Crystal record: Co2RuPd (P21/m)

This crystal was built from Co2NiCu (P21/m; itself made from Cu by substitution) by replacing Cu by Pd, then replacing Ni by Ru.

The DFT code relaxed the cell in PBEsol, with the DFT code's soft PAW datasets, plane waves to 420 eV, Gaussian smearing of 0.1 eV. That geometry also served for the hybrid HSE06. A copy was also relaxed with the machine-learned potential PET-OMat-S and r2SCAN.

Computing times, on virtual CPUs of a shared AMD EPYC server
Method | k-points | One run
PBEsol | 8×13×4 | 2.2 min on 1 CPU
r2SCAN | 8×13×4 | 75 s on 2 CPUs
HSE06 | 7×11×3 | 1.9 min on 8 CPUs
PET-OMat-S | n/a | under 1 s on 1 CPU
One run is the wall time to compute the 8-atom cell from scratch, at fixed geometry with those k-points, plus any analysis of its bands, orbitals and charges, which differs between methods.

HSE06 tends to make a metal's bands too wide and its moments too large, so a GGA is often nearer to measurement. The density of states is a broadened average over interpolated bands, and can be 20% or more from the value at the Fermi level itself. Bulk Co2RuPd was computed with parallel spins. At its relaxed geometry under PBEsol, the lower of two antiparallel starts ends within 15 meV per magnetic atom, so the true order is left open.

The crystal is monoclinic (P21/m). Its primitive cell in extended XYZ format, in Å:
8
Lattice="4.5108 0 -0.0329 0 2.6102 0 -1.5411 0 8.4019" pbc="T T T"
Co 1.106 0.653 6.233
Co 0.481 1.958 4.243
Co 2.488 0.653 4.126
Co 1.864 1.958 2.136
Ru 1.799 1.958 8.301
Ru 1.171 0.653 0.068
Pd -0.392 0.653 2.197
Pd 3.362 1.958 6.172

Property | Method and value
Formation energy (eV/atom) | PBEsol gives 0.169, PET-OMat-S gives 0.161
Spin moment per atom (μB) | PBEsol gives 0.84, HSE06 gives 1.45, r2SCAN gives 1.20
Volume per atom (Å³) | PBEsol gives 12.35, PET-OMat-S gives 12.91
Bulk modulus (GPa) | PET-OMat-S gives 189
Density of states at E_F (states/eV per atom) | PBEsol gives 1.14, HSE06 gives 0.42, r2SCAN gives 1.03
Highest phonon at Γ (cm⁻¹) | PBEsol gives 263, PET-OMat-S gives 242

It has no band gap in PBEsol, and the states at the Fermi level are mainly Co d and Ru d. It has none in HSE06 either.

At 0 K, PBEsol finds no imaginary vibration at the zone centre. In PBEsol it is unstable against its elements.